Cd3Zn3S2Te4 (Pm)

This crystal was built from Cd3Hg3S2Te4 (Pm; itself made from HgTe by substitution) by replacing Hg by Zn.

We optimised the atoms and lattice with plane-wave r2SCAN in VASP, keeping the symmetry. We then ran the hybrid PBE0 (VASP) on the result. For comparison we relaxed it with PBEsol (VASP).

Computing times, on virtual CPUs of a shared Intel Xeon server
Method | k-points | One run
r2SCAN (VASP) | 3×5×2 | not given
r2SCAN (GPAW) | 3×5×2 | 7.5 min on 8 CPUs
PBEsol (VASP) | 3×5×2 | not given
r2SCAN+D4 (VASP) | 3×5×2 | not given
PBE0 (VASP) | 2×3×1 | not given
One run is the wall time to compute the 12-atom cell from scratch, at fixed geometry with those k-points, plus any analysis of its bands, orbitals and charges, which differs between methods.

Spin-orbit coupling is left out of the properties listed below, though the crystal holds Te. The formation energy's elemental references include the S8 molecule.

data_Cd3Zn3S2Te4
_symmetry_space_group_name_H-M 'Pm'
_symmetry_Int_Tables_number 6
_cell_length_a 7.516
_cell_length_b 4.302
_cell_length_c 10.551
_cell_angle_alpha 90
_cell_angle_beta 90.26
_cell_angle_gamma 90
loop_
_atom_site_label
_atom_site_fract_x
_atom_site_fract_y
_atom_site_fract_z
S1 0.1432 0.5 0.4302
S2 0.6861 0 0.3976
Cd1 0.5044 0.5 0.9938
Cd2 0.6792 0 0.6375
Cd3 0.3285 0 0.3627
Te1 0.4849 0.5 0.7294
Te2 0.0113 0 0.7532
Te3 0.3214 0 0.0967
Te4 0.8473 0.5 0.0949
Zn1 0.0004 0 0.0045
Zn2 0.8393 0.5 0.3478
Zn3 0.1539 0.5 0.6516

Band gap (eV): r2SCAN gives 0.64, PBE0 gives 1.82, PBEsol gives 0.18
Formation energy (eV/atom): r2SCAN gives −0.604, PBEsol gives −0.434
Volume per atom (Å³): r2SCAN gives 28.43, PBEsol gives 27.75
Harmonic-mean electron mass (m_e): r2SCAN gives 0.127

In r2SCAN the gap is direct; the valence edge is mainly Te p; the conduction edge is mainly Cd s, Zn s and S s.

At 0 K, the machine-learned potential PET-OMat-S+D3(BJ) finds no imaginary vibration in a supercell of 24 atoms.